TeP2O6ClF (P3)

TeP2O6ClF was modelled from TeP2O6F2 (P-3) by replacing 50% of the F by Cl in an ordered pattern.

How was it computed?
VASP relaxed the cell in HSE06+D3, with PBE PAW potentials (O, F, P, Cl, Te_GW), a 520 eV cutoff, Gaussian smearing of 0.02 eV, 25% exact exchange screened at 0.2 1/Å, and energies, forces and stresses corrected to twice the k-points along each axis by r2SCAN's change. A copy was also relaxed with r2SCAN+D3(BJ) (VASP) and the machine-learned potential SevenNet-0+D3(BJ).

Computing times, on virtual CPUs of a shared Intel Xeon server
Method | k-points | One run
HSE06+D3 (VASP) | 4×4×3 | 5.7 min on 12 CPUs
r2SCAN+D3(BJ) (VASP) | 6×6×4 | 4 min on 2 CPUs
r2SCAN+rVV10 (VASP) | 6×6×4 | 6 min on 16 CPUs
DD-PBE0 (VASP) | 4×4×2 | 3.2 min on 8 CPUs
SevenNet-0+D3(BJ) | n/a | under 1 s on 1 CPU
One run is the wall time to compute the 11-atom cell from scratch, at fixed geometry with those k-points, plus any analysis of its bands, orbitals and charges, which differs between methods. One run of DD-PBE0 (VASP) leaves out the run for its permittivity. Semilocal runs correct the energies, forces and stresses of HSE06+D3 (VASP) for a coarse k-mesh, and a single run's time leaves them out.

Spin-orbit coupling is left out of the properties listed below, though the crystal holds Te. The formation energy's elemental references include orthorhombic P. HSE06+D3 (VASP): In tests on layered crystals, this functional mostly had a layer's own lattice within 1%, but put the layers 2 to 3% too far apart. The HSE06+D3 k-mesh is coarse, which can put its gap about 0.05 eV off.

Where are the atoms?
The crystal is trigonal (P3). Its primitive cell in extended XYZ format, in Å:
11
Lattice="-2.5915 -4.4887 0 5.1831 0 0 0 0 8.0892" pbc="T T T"
O 1.697 -0.349 1.202
O 0.886 -4.149 6.795
O 2.045 -2.845 1.202
O 0.559 -1.647 6.795
O 4.033 -1.295 1.202
O -1.445 -3.182 6.795
Cl 2.592 -1.496 3.616
F 0 -2.992 4.849
P 2.592 -1.496 1.641
P 0 -2.992 6.388
Te 0 0 8.052

What does the calculation predict?
Property | HSE06+D3 | r2SCAN+D3(BJ) | SevenNet-0+D3(BJ)
Band gap (eV) | 5.07 | 4.15 | n/a
Formation energy (eV/atom) | n/a | −1.905 | −1.793
Volume per atom (Å³) | 17.11 | 15.95 | 17.36
Harmonic-mean electron mass (m_e) | n/a | 1.177 | n/a

In HSE06+D3 the gap is direct. The hybrid DD-PBE0 in the program VASP disagrees on the band gap, giving 6.47 eV.

What is known of its stability?
At 0 K, SevenNet-0+D3(BJ) finds it unstable, with imaginary vibration at the zone centre (down to 65i cm⁻¹).